Computed properties of BaMgSbH (P3m1)

The starting structure is a calculated one, made by putting other elements into a structure from the Materials Project or the Crystallography Open Database and relaxing it with the learned potential PET-OMat.

Method
r2SCAN: meta-GGA DFT (VASP), gave the structure
HSE06: hybrid DFT (VASP), at the r2SCAN geometry

Computing times, on virtual CPUs of a shared Intel Xeon server
Method | k-points | One run
r2SCAN (VASP) | 8×8×6 | not given
GLLB-SC (GPAW) | 8×8×6 | 62 s on 2 CPUs
mBEEF (VASP) | 8×8×6 | not given
HSE06 (VASP) | 4×4×4 | not given
DD-RSH-CAM (VASP) | 4×4×4 | not given
One run is the wall time to compute the 4-atom cell from scratch, at fixed geometry with those k-points, plus any analysis of its bands, orbitals and charges, which differs between methods. One run of DD-RSH-CAM (VASP) leaves out the run for its permittivity.

Spin-orbit coupling is left out of the gap, though the crystal holds Sb. A mobility here is the drift mobility that phonons alone allow, with no impurities, defects or alloy disorder; a Hall mobility can be 0.6 to 2 times that. It is from the Boltzmann equation at the r2SCAN geometry, with bands fitted to a separate HSE06 run and spin–orbit coupling added. The phonons and couplings are PBEsol's, as the program for them takes no meta-GGA. The phonons are adjusted to match the speeds of sound and zone-centre vibrations of r2SCAN (VASP), and PBEsol's permittivity is lowered by a rule tuned to measured ones. In tests with r2SCAN the mobility was 0.7 to 1.2 times the highest measured one for the purest crystals (Si, Ge, GaAs and InP). Across 33 crystals this ratio was typically 1.3, as it was with PBEsol, and between 0.8 and 5 in four cases out of five. A change of under about 10% can be numerical. For electrons, two kinds of valley lie so close in energy that HSE06's usual error could change the mobility greatly.

Properties
Property | Method and value
Band gap (eV) | r2SCAN gives 2.05, HSE06 gives 2.27
Formation energy (eV/atom) | r2SCAN gives −0.906
Volume per atom (Å³) | r2SCAN gives 25.79
Electron mobility at 300 K (mean over directions), in cm²/(V s) | r2SCAN gives 97.0

In r2SCAN the gap is indirect; the valence edge is mainly Sb p and H s. GLLB-SC in the program GPAW disagrees on the band gap, giving 3.36 eV. PBEsol in the program Quantum ESPRESSO disagrees on the band gap, giving 1.40 eV.

Stability
At 0 K, r2SCAN finds no imaginary vibration at the zone centre.

Structure
{"space_group": "P3m1 (No. 156)", "abc_angstrom": [4.759, 4.759, 5.259], "angles": [90, 90, 120], "sites": [["H", "1b", 0.3333, 0.6667, 0.0799], ["Mg", "1b", 0.3333, 0.6667, 0.4417], ["Sb", "1c", 0.6667, 0.3333, 0.5425], ["Ba", "1a", 0, 0, 0.9998]]}